Na2MoOCl5 (I4mm)

Na2MoOCl5 was derived from K2MoOCl5 (I4mm) by replacing K by Na.

How was it computed?
Structure relaxed by HSE06 in the program VASP. Relaxed separately: r2SCAN (VASP) and the machine-learned potential PET-OMat-S.

Computing times, on virtual CPUs of a shared AMD EPYC server
Method | k-points | One run
HSE06 (VASP) | 3×3×3 | 12 min on 16 CPUs
r2SCAN (VASP) | 5×5×5 | 4.8 min on 4 CPUs
LAK (VASP) | 5×5×5 | 8.6 min on 2 CPUs
HLE17 (VASP) | 5×5×5 | 7 min on 2 CPUs
PET-OMat-S | n/a | under 1 s on 1 CPU
One run is the wall time to compute the 9-atom cell from scratch, at fixed geometry with those k-points, plus any analysis of its bands, orbitals and charges, which differs between methods. Semilocal runs correct the energies, forces and stresses of HSE06 (VASP) for a coarse k-mesh, and a single run's time leaves them out.

A machine-learned potential finds that this structure, once disturbed, distorts and gains at least 51 meV per atom. The HSE06 k-mesh is coarse, which can put its gap about 0.05 eV off. Bulk Na2MoOCl5 was computed with parallel spins. At its relaxed geometry under PBEsol, one antiparallel start ends within 15 meV per magnetic atom, so the true order is left open.

Where are the atoms?
{"space_group": "I4mm (No. 107)", "abc_angstrom": [7.061, 7.061, 10.596], "angles": [90, 90, 90], "sites": [["O", "2a", 0, 0, 0.8944], ["Cl", "2a", 0, 0, 0.5011], ["Cl", "8c", 0.2598, 0.2598, 0.2177], ["Na", "4b", 0, 0.5, 0.0978], ["Mo", "2a", 0, 0, 0.7378]]}

Na has 4 Cl at 2.80 Å; Mo has 5 Cl at 2.41 to 2.51 and 1 O at 1.66 Å.

What does the calculation predict?
Property | HSE06 | r2SCAN | PET-OMat-S
Band gap (eV) | 2.71 | 1.45 | n/a
Formation energy (eV/atom) | −1.489 | −1.615 | n/a
Spin moment per atom (μB) | 0.11 | 0.11 | n/a
Volume per atom (Å³) | 29.35 | 26.04 | 30.24
Harmonic-mean hole mass (m_e) | n/a | 2.04 | n/a

In HSE06 the conduction edge is mainly Mo d. PBEsol in the program VASP disagrees on the band gap, giving 0.47 eV. PBEsol+DMFT in the program w2dynamics has no result, as its self-consistent loop didn't settle.

What is known of its stability?
At 0 K, PET-OMat-S finds it unstable, with imaginary vibration at the zone centre (down to 54i cm⁻¹).